Trigonal Hf4TaC5 from first principles

The starting structure is that of HfC (Fm-3m), with 1/5 of the Hf replaced by Ta in one ordered arrangement.

The geometry is from PBEsol (VASP, 520 eV cutoff) under symmetry constraints. Values from the machine-learned potential PET-OMAD-S follow a separate relaxation.

Computing times, on virtual CPUs of a shared server
Method | k-points | One run
PBEsol (VASP) | 11×11×11 | 2.1 min on 4 CPUs
r2SCAN (VASP) | 11×11×11 | 3.4 min on 8 CPUs
PET-OMAD-S | n/a | under 1 s on 1 CPU
One run is the wall time to compute the 10-atom cell from scratch, at fixed geometry with those k-points, plus any analysis of its bands, orbitals and charges, which differs between methods.

The density of states is a broadened average over interpolated bands, and can be 20% or more from the value at the Fermi level itself. The formation energy's elemental references include diamond-cubic C. The k-mesh alone can make changes of about 3% in the density of states, so its trend here is hardly resolved.

The crystal is trigonal, R-3m (No. 166, hexagonal axes), with a = 3.229 Å, c = 39.617 Å. Its sites are C 3a (0, 0, 0), 6c (0, 0, 0.4009), 6c (0, 0, 0.1982); Hf 6c (0, 0, 0.2998), 6c (0, 0, 0.1007); Ta 3b (0, 0, 1/2).

Property | Method and value
Formation energy (eV/atom) | PBEsol gives −0.982, PET-OMAD-S gives −0.975
Volume per atom (Å³) | PBEsol gives 11.93, PET-OMAD-S gives 11.94
Bulk modulus (GPa) | PET-OMAD-S gives 245
Density of states at E_F (states/eV per atom) | PBEsol gives 0.21

It has no band gap in PBEsol, and the states at the Fermi level are mainly C p, Hf d and Ta d.

A sample of this composition has been made, with a cell that fits Fm-3m (Cedillos et al., 2015).

At 0 K, PET-OMAD-S finds no imaginary vibration in a supercell of 40 atoms.